Relaxed structures: Pt2Al3

Films of Pt2Al3 with (10-10) faces were cut to different thicknesses. Each has the bulk's composition, and bare surfaces. The in-plane lattice was held at the bulk's, and all atoms relaxed.

The (10-10) surface of Pt2Al3 (P-3m1), 3.7 Å film, relaxed in PBE (Quantum ESPRESSO):
5
Lattice="4.2368 0 0 0 5.2357 0 0 0 15.4449" pbc="T T F"
Pt 0 0.913 6.588
Al 0 3.426 6.567
Al 2.118 0 7.722
Al 0 1.81 8.878
Pt 0 4.323 8.857

The (10-10) surface of Pt2Al3 (P-3m1), 7.3 Å film, relaxed in PBE (Quantum ESPRESSO):
10
Lattice="4.2368 0 0 0 5.2357 0 0 0 19.1122" pbc="T T F"
Pt 0 0.963 6.62
Al 0 3.441 6.644
Al 2.118 0.219 7.588
Al 0 1.835 9.01
Pt 0 4.36 9.024
Pt 2.118 0.875 10.088
Al 2.118 3.401 10.103
Al 0 5.017 11.524
Al 2.118 1.795 12.468
Pt 2.118 4.273 12.492

The (10-10) surface of Pt2Al3 (P-3m1), 11.0 Å film, relaxed in PBE (Quantum ESPRESSO):
15
Lattice="4.2368 0 0 0 5.2357 0 0 0 22.7795" pbc="T T F"
Pt 0 0.937 6.605
Al 0 3.415 6.62
Al 2.118 0.219 7.625
Al 0 1.835 8.995
Pt 0 4.337 8.976
Pt 2.118 0.868 10.152
Al 2.118 3.396 10.154
Al 0 0 11.39
Al 2.118 1.84 12.625
Pt 2.118 4.367 12.627
Pt 0 0.898 13.803
Al 0 3.401 13.785
Al 2.118 5.017 15.154
Al 0 1.821 16.16
Pt 0 4.299 16.175
